Relaxed structures: HfTiSi4

Films of HfTiSi4 were cut with (100) or (110) faces. Each has the bulk's composition, and bare surfaces. Indices refer to the conventional cell of the ordered crystal (Pmma). The in-plane lattice was held at the bulk's, and all atoms relaxed.

The (100) surface of HfTiSi4 (Pmma), 9.0 Å film, relaxed in r2SCAN:
30
Lattice="3.5912 0 0 0 14.047 0 0 0 20.2028" pbc="T T F"
Si 1.796 0.534 6.291
Si 0 7.68 6.439
Si 0 3.771 6.548
Si 1.796 10.383 6.55
Hf 0 12.52 6.531
Ti 1.796 5.722 6.629
Hf 0 1.519 8.192
Si 1.796 3.683 8.249
Si 0 10.412 8.249
Si 0 6.277 8.332
Ti 1.796 8.403 8.305
Si 1.796 13.329 8.281
Si 1.796 0.823 10.101
Si 0 3.655 10.101
Ti 1.796 5.645 10.101
Si 0 7.865 10.101
Si 1.796 10.398 10.101
Hf 0 12.55 10.101
Si 0 6.277 11.871
Ti 1.796 8.403 11.898
Si 1.796 13.329 11.922
Hf 0 1.519 12.011
Si 1.796 3.683 11.954
Si 0 10.412 11.954
Ti 1.796 5.722 13.574
Si 0 3.771 13.655
Si 1.796 10.383 13.653
Hf 0 12.52 13.671
Si 0 7.68 13.764
Si 1.796 0.534 13.912

The (100) surface of HfTiSi4 (Pmma), 9.0 Å film, relaxed in PBEsol:
30
Lattice="3.5822 0 0 0 13.852 0 0 0 20.2028" pbc="T T F"
Si 1.791 0.56 6.304
Si 0 3.711 6.544
Si 0 7.632 6.458
Si 1.791 10.21 6.542
Hf 0 12.344 6.519
Ti 1.791 5.658 6.629
Hf 0 1.483 8.202
Si 1.791 3.631 8.252
Si 0 6.166 8.328
Ti 1.791 8.273 8.326
Si 0 10.266 8.256
Si 1.791 13.105 8.277
Si 1.791 0.831 10.101
Si 0 3.597 10.101
Ti 1.791 5.572 10.101
Si 0 7.772 10.101
Si 1.791 10.257 10.101
Hf 0 12.386 10.101
Si 0 6.166 11.874
Ti 1.791 8.273 11.877
Si 0 10.266 11.946
Si 1.791 13.105 11.926
Hf 0 1.483 12
Si 1.791 3.631 11.951
Ti 1.791 5.658 13.574
Si 0 3.711 13.659
Si 0 7.632 13.745
Si 1.791 10.21 13.661
Hf 0 12.344 13.684
Si 1.791 0.56 13.899

The (110) surface of HfTiSi4 (Pmma), 7.6 Å film, relaxed in r2SCAN:
36
Lattice="5.0916 0 0 0 14.047 0 0 0 19.3498" pbc="T T F"
Si 1.884 0.618 6.295
Si 4.432 6.215 6.436
Hf 4.414 1.474 6.603
Ti 1.885 5.763 6.647
Si 1.866 10.288 6.768
Si 4.425 10.343 6.779
Si 0.551 13.127 7.446
Si 3.122 7.98 7.464
Si 0.599 3.713 7.586
Si 3.174 3.721 7.566
Hf 3.106 12.468 7.771
Ti 0.574 8.377 7.851
Si 4.494 0.676 9.033
Hf 1.905 1.506 8.99
Si 1.938 6.325 9.026
Ti 4.44 5.683 9.067
Si 1.885 10.387 9.209
Si 4.419 10.375 9.219
Si 0.621 3.66 10.141
Si 3.179 3.672 10.131
Si 0.568 7.722 10.324
Ti 3.158 8.364 10.283
Si 3.104 13.371 10.317
Hf 0.601 12.542 10.36
Ti 1.932 5.67 11.499
Hf 4.492 1.579 11.579
Si 1.907 10.334 11.764
Si 4.424 10.326 11.784
Si 1.955 0.92 11.904
Si 4.476 6.067 11.886
Si 3.173 3.704 12.571
Si 0.64 3.759 12.582
Ti 0.621 8.284 12.703
Hf 3.184 12.573 12.747
Si 3.165 7.832 12.914
Si 0.622 13.43 13.055

The (110) surface of HfTiSi4 (Pmma), 7.6 Å film, relaxed in PBEsol:
36
Lattice="5.0799 0 0 0 13.852 0 0 0 19.3498" pbc="T T F"
Si 1.877 0.643 6.323
Si 4.426 6.08 6.459
Hf 4.403 1.44 6.595
Ti 1.878 5.684 6.657
Si 1.856 10.17 6.769
Si 4.414 10.218 6.777
Si 0.552 12.894 7.441
Si 3.12 7.864 7.496
Si 0.595 3.654 7.59
Si 3.16 3.657 7.572
Ti 0.58 8.252 7.84
Hf 3.101 12.323 7.776
Si 4.478 0.698 9.033
Hf 1.9 1.469 9.009
Si 1.921 6.184 9.042
Ti 4.426 5.618 9.081
Si 1.886 10.25 9.207
Si 4.414 10.235 9.217
Si 0.614 3.602 10.143
Si 3.166 3.617 10.133
Si 0.579 7.668 10.307
Ti 3.154 8.234 10.269
Hf 0.601 12.383 10.341
Si 3.102 13.154 10.317
Ti 1.92 5.6 11.51
Hf 4.479 1.529 11.574
Si 1.905 10.198 11.759
Si 4.42 10.195 11.777
Si 1.948 0.958 11.909
Si 4.46 5.988 11.853
Si 3.166 3.634 12.572
Si 0.644 3.682 12.581
Ti 0.622 8.168 12.693
Hf 3.177 12.412 12.755
Si 3.155 7.772 12.891
Si 0.624 13.209 13.026
